Relaxed structures: Hf2TiNi

Films of Hf2TiNi with (110) faces were cut to different thicknesses. Each has the bulk's composition, and bare surfaces. The in-plane lattice was held at the bulk's, and all atoms relaxed.

The (110) surface of Hf2TiNi (P4/mmm), 4.4 Å film, relaxed in r2SCAN:
8
Lattice="7.1934 0 0 0 4.4254 0 0 0 15.1954" pbc="T T F"
Hf 2.005 2.213 6.468
Hf 5.188 2.213 6.468
Ti 0 0 6.802
Ni 3.597 0 6.797
Ti 0 2.213 8.393
Ni 3.597 2.213 8.398
Hf 2.005 0 8.727
Hf 5.188 0 8.727

The (110) surface of Hf2TiNi (P4/mmm), 4.4 Å film, relaxed in PBEsol:
8
Lattice="7.1246 0 0 0 4.3869 0 0 0 15.1954" pbc="T T F"
Hf 1.972 2.193 6.465
Hf 5.153 2.193 6.465
Ti 0 0 6.809
Ni 3.562 0 6.806
Ti 0 2.193 8.386
Ni 3.562 2.193 8.389
Hf 1.972 0 8.731
Hf 5.153 0 8.731

The (110) surface of Hf2TiNi (P4/mmm), 4.4 Å film, relaxed in r2SCAN+rVV10:
8
Lattice="7.1646 0 0 0 4.409 0 0 0 15.1954" pbc="T T F"
Hf 1.996 2.205 6.465
Hf 5.168 2.205 6.465
Ti 0 0 6.8
Ni 3.582 0 6.797
Ti 0 2.205 8.395
Ni 3.582 2.205 8.398
Hf 1.996 0 8.731
Hf 5.168 0 8.731

The (110) surface of Hf2TiNi (P4/mmm), 6.6 Å film, relaxed in r2SCAN:
12
Lattice="7.1934 0 0 0 4.4254 0 0 0 17.3909" pbc="T T F"
Hf 2.039 2.213 6.5
Hf 5.154 2.213 6.5
Ni 3.597 0 6.661
Ti 0 0 6.755
Hf 1.983 0 8.695
Hf 5.211 0 8.695
Ti 0 2.213 8.695
Ni 3.597 2.213 8.695
Ti 0 0 10.636
Ni 3.597 0 10.73
Hf 2.039 2.213 10.891
Hf 5.154 2.213 10.891

The (110) surface of Hf2TiNi (P4/mmm), 6.6 Å film, relaxed in PBEsol:
12
Lattice="7.1246 0 0 0 4.3869 0 0 0 17.3909" pbc="T T F"
Hf 2.011 2.193 6.506
Hf 5.113 2.193 6.506
Ni 3.562 0 6.671
Ti 0 0 6.77
Hf 1.96 0 8.695
Hf 5.165 0 8.695
Ti 0 2.193 8.695
Ni 3.562 2.193 8.695
Ti 0 0 10.621
Ni 3.562 0 10.72
Hf 2.011 2.193 10.885
Hf 5.113 2.193 10.885

The (110) surface of Hf2TiNi (P4/mmm), 6.6 Å film, relaxed in r2SCAN+rVV10:
12
Lattice="7.1646 0 0 0 4.409 0 0 0 17.3909" pbc="T T F"
Hf 2.029 2.205 6.499
Hf 5.136 2.205 6.499
Ni 3.582 0 6.667
Ti 0 0 6.753
Hf 1.973 0 8.695
Hf 5.192 0 8.695
Ti 0 2.205 8.695
Ni 3.582 2.205 8.695
Ti 0 0 10.638
Ni 3.582 0 10.724
Hf 2.029 2.205 10.892
Hf 5.136 2.205 10.892

The (110) surface of Hf2TiNi (P4/mmm), 8.8 Å film, relaxed in r2SCAN:
16
Lattice="7.1934 0 0 0 4.4254 0 0 0 19.5863" pbc="T T F"
Hf 2.043 2.213 6.371
Hf 5.15 2.213 6.371
Ni 3.597 0 6.622
Ti 0 0 6.656
Ni 3.597 2.213 8.329
Ti 0 2.213 8.409
Hf 1.975 0 8.655
Hf 5.219 0 8.655
Hf 1.975 2.213 10.931
Hf 5.219 2.213 10.931
Ti 0 0 11.177
Ni 3.597 0 11.257
Ti 0 2.213 12.93
Ni 3.597 2.213 12.964
Hf 2.043 0 13.216
Hf 5.15 0 13.216

The (110) surface of Hf2TiNi (P4/mmm), 8.8 Å film, relaxed in PBEsol:
16
Lattice="7.1246 0 0 0 4.3869 0 0 0 19.5863" pbc="T T F"
Hf 2.002 2.193 6.486
Hf 5.122 2.193 6.486
Ni 3.562 0 6.66
Ti 0 0 6.758
Ni 3.562 2.193 8.487
Ti 0 2.193 8.607
Hf 1.948 0 8.709
Hf 5.176 0 8.709
Hf 1.948 2.193 10.877
Hf 5.176 2.193 10.877
Ti 0 0 10.979
Ni 3.562 0 11.099
Ti 0 2.193 12.828
Ni 3.562 2.193 12.926
Hf 2.002 0 13.1
Hf 5.122 0 13.1

The (110) surface of Hf2TiNi (P4/mmm), 8.8 Å film, relaxed in r2SCAN+rVV10:
16
Lattice="7.1646 0 0 0 4.409 0 0 0 19.5863" pbc="T T F"
Hf 2.031 2.205 6.385
Hf 5.134 2.205 6.385
Ni 3.582 0 6.635
Ti 0 0 6.67
Ti 0 2.205 8.433
Ni 3.582 2.205 8.354
Hf 1.967 0 8.668
Hf 5.197 0 8.668
Hf 1.967 2.205 10.918
Hf 5.197 2.205 10.918
Ti 0 0 11.153
Ni 3.582 0 11.232
Ti 0 2.205 12.917
Ni 3.582 2.205 12.951
Hf 2.031 0 13.202
Hf 5.134 0 13.202

The (110) surface of Hf2TiNi (P4/mmm), 11.0 Å film, relaxed in r2SCAN:
20
Lattice="7.1934 0 0 0 4.4254 0 0 0 21.7818" pbc="T T F"
Hf 2.039 2.213 6.457
Hf 5.154 2.213 6.457
Ni 3.597 0 6.64
Ti 0 0 6.711
Ni 3.597 2.213 8.485
Ti 0 2.213 8.575
Hf 1.975 0 8.686
Hf 5.218 0 8.686
Ti 0 0 10.891
Ni 3.597 0 10.891
Hf 1.961 2.213 10.891
Hf 5.232 2.213 10.891
Hf 1.975 0 13.095
Hf 5.218 0 13.095
Ti 0 2.213 13.206
Ni 3.597 2.213 13.297
Ti 0 0 15.07
Ni 3.597 0 15.141
Hf 2.039 2.213 15.325
Hf 5.154 2.213 15.325

The (110) surface of Hf2TiNi (P4/mmm), 11.0 Å film, relaxed in PBEsol:
20
Lattice="7.1246 0 0 0 4.3869 0 0 0 21.7818" pbc="T T F"
Hf 2.006 2.193 6.485
Hf 5.119 2.193 6.485
Ni 3.562 0 6.667
Ti 0 0 6.753
Ni 3.562 2.193 8.512
Ti 0 2.193 8.604
Hf 1.952 0 8.706
Hf 5.173 0 8.706
Ti 0 0 10.891
Ni 3.562 0 10.891
Hf 1.933 2.193 10.891
Hf 5.191 2.193 10.891
Hf 1.952 0 13.076
Hf 5.173 0 13.076
Ti 0 2.193 13.178
Ni 3.562 2.193 13.27
Ti 0 0 15.029
Ni 3.562 0 15.114
Hf 2.006 2.193 15.297
Hf 5.119 2.193 15.297

The (110) surface of Hf2TiNi (P4/mmm), 11.0 Å film, relaxed in r2SCAN+rVV10:
20
Lattice="7.1646 0 0 0 4.409 0 0 0 21.7818" pbc="T T F"
Hf 2.029 2.205 6.464
Hf 5.136 2.205 6.464
Ti 0 0 6.719
Ni 3.582 0 6.652
Ni 3.582 2.205 8.498
Ti 0 2.205 8.586
Hf 1.968 0 8.694
Hf 5.197 0 8.694
Ti 0 0 10.891
Ni 3.582 0 10.891
Hf 1.955 2.205 10.891
Hf 5.21 2.205 10.891
Hf 1.968 0 13.088
Hf 5.197 0 13.088
Ti 0 2.205 13.195
Ni 3.582 2.205 13.284
Ti 0 0 15.062
Ni 3.582 0 15.13
Hf 2.029 2.205 15.318
Hf 5.136 2.205 15.318
